Relaxed structures: FePd2Au

In FePd2Au, every Pd atom was replaced by Ni or Cu. Each began in the structure of FePd2Au, and the atoms and the lattice relaxed within its symmetry.

FePd2Au (R-3m), spin-polarized, relaxed in LDA (Quantum ESPRESSO):
{"group": "R-3m", "cell": {"a": 2.734, "c": 26.289}, "sites": [["Au", "3b", 0, 0, 0.5], ["Fe", "3a", 0, 0, 0], ["Pd", "6c", 0, 0, 0.2565]]}

FePd2Au (R-3m), spin-polarized, relaxed in optPBE-vdW (VASP):
{"group": "R-3m", "cell": {"a": 2.82, "c": 27.066}, "sites": [["Au", "3b", 0, 0, 0.5], ["Fe", "3a", 0, 0, 0], ["Pd", "6c", 0, 0, 0.257]]}

FePd2Au (R-3m), spin-polarized, relaxed in r2SCAN (VASP):
{"group": "R-3m", "cell": {"a": 2.799, "c": 26.724}, "sites": [["Au", "3b", 0, 0, 0.5], ["Fe", "3a", 0, 0, 0], ["Pd", "6c", 0, 0, 0.257]]}

FeNi2Au (R-3m), spin-polarized, relaxed in optPBE-vdW (VASP):
{"group": "R-3m", "cell": {"a": 2.71, "c": 25.278}, "sites": [["Au", "3b", 0, 0, 0.5], ["Fe", "3a", 0, 0, 0], ["Ni", "6c", 0, 0, 0.2577]]}

FeCu2Au (R-3m), spin-polarized, relaxed in LDA (Quantum ESPRESSO):
{"group": "R-3m", "cell": {"a": 2.641, "c": 25.153}, "sites": [["Au", "3b", 0, 0, 0.5], ["Cu", "6c", 0, 0, 0.2555], ["Fe", "3a", 0, 0, 0]]}

FeCu2Au (R-3m), spin-polarized, relaxed in optPBE-vdW (VASP):
{"group": "R-3m", "cell": {"a": 2.73, "c": 26.144}, "sites": [["Au", "3b", 0, 0, 0.5], ["Cu", "6c", 0, 0, 0.2556], ["Fe", "3a", 0, 0, 0]]}

FeCu2Au (R-3m), spin-polarized, relaxed in r2SCAN (VASP):
{"group": "R-3m", "cell": {"a": 2.702, "c": 25.811}, "sites": [["Au", "3b", 0, 0, 0.5], ["Cu", "6c", 0, 0, 0.2549], ["Fe", "3a", 0, 0, 0]]}

FeCu2Au (R-3m), held on the lattice of FePd2Au, spin-polarized, relaxed in PBEsol (VASP) (doubtful):
{"group": "R-3m", "cell": {"a": 2.757, "c": 26.561}, "sites": [["Au", "3b", 0, 0, 0.5], ["Cu", "6c", 0, 0, 0.2555], ["Fe", "3a", 0, 0, 0]]}

FeCu2Au (R-3m), held on the lattice of FePd2Au, spin-polarized, relaxed in optPBE-vdW (VASP):
{"group": "R-3m", "cell": {"a": 2.82, "c": 27.069}, "sites": [["Au", "3b", 0, 0, 0.5], ["Cu", "6c", 0, 0, 0.2563], ["Fe", "3a", 0, 0, 0]]}

FeCu2Au (R-3m), held on the lattice of FePd2Au, spin-polarized, relaxed in r2SCAN (VASP):
{"group": "R-3m", "cell": {"a": 2.799, "c": 26.725}, "sites": [["Au", "3b", 0, 0, 0.5], ["Cu", "6c", 0, 0, 0.2554], ["Fe", "3a", 0, 0, 0]]}
